Relaxed structures: NaRuO2

Films of NaRuO2 with (11-20) faces were cut to different thicknesses. Each has the bulk's composition, and bare surfaces. The in-plane lattice was held at the bulk's, and all atoms relaxed.

The (11-20) surface of NaRuO2 (R-3m), 4.7 Å film, spin-polarized, relaxed in PBE (Quantum ESPRESSO):
12
Lattice="5.6367 0.0067 0 -1.7124 5.0913 0 0 0 16.1034" pbc="T T F"
Na -0.856 2.546 6.206
O 1.342 1.23 6.613
O 2.582 3.868 6.613
Ru 2.818 0.003 6.93
Na 0 0 8.052
O 3.805 1.622 8.052
Ru 1.962 2.549 8.052
O 0.119 3.476 8.052
Ru 2.818 0.003 9.173
O 1.342 1.23 9.491
O 2.582 3.868 9.491
Na -0.856 2.546 9.897
